Crystal record: MgPb2S3 (Pmn21)

This crystal was derived from MgCd2S3 (Pmn21; itself made from CdS by substitution) by replacing Cd by Pb.

The geometry is from PBEsol (VASP, 450 eV cutoff) under symmetry constraints. Single-point runs followed with the hybrid HSE06@PBE (GPAW). Values from the machine-learned potential PET-OMAD-S follow a separate relaxation.

Computing times, on virtual CPUs of a shared server
Method | k-points | One run
PBEsol (VASP) | 7×2×5 | not given
LAK (VASP) | 7×2×5 | not given
HSE06@PBE (GPAW) | 4×1×3 | 1.7 min on 4 CPUs
PET-OMAD-S | n/a | under 1 s on 1 CPU
One run is the wall time to compute the 12-atom cell from scratch, at fixed geometry with those k-points, plus any analysis of its bands, orbitals and charges, which differs between methods.

The cell's proportions changed by 90% as it relaxed. The HSE06@PBE k-mesh misses a band edge, which was reached by a step of 0.53 eV along the PBEsol bands. Spin-orbit coupling is left out of the properties listed below, though the crystal holds Pb. The formation energy's elemental references include the S8 molecule.

Property | PBEsol | HSE06@PBE | PET-OMAD-S
Band gap (eV) | 0.85 | 1.38 | n/a
Formation energy (eV/atom) | −0.803 | n/a | −0.807
Volume per atom (Å³) | 23.89 | n/a | 23.97
Bulk modulus (GPa) | n/a | n/a | 41

In PBEsol the gap is nearly direct; the valence edge is mainly S p and Pb s; the conduction edge is mainly Pb p and S s.

At 0 K, PET-OMAD-S finds no imaginary vibration in a supercell of 48 atoms.

The crystal is orthorhombic (Pmn21). Its primitive cell in extended XYZ format, in Å:
12
Lattice="4.1073 0 0 0 16.7642 0 0 0 4.1629" pbc="T T T"
Mg 0 15.522 3.973
Mg 2.054 1.243 1.891
S 2.054 9.766 1.566
S 0 13.021 3.575
S 2.054 15.606 1.276
S 0 1.158 3.357
S 2.054 3.743 1.494
S 0 6.998 3.647
Pb 0 9.847 3.653
Pb 2.054 12.845 1.568
Pb 0 3.919 3.649
Pb 2.054 6.917 1.572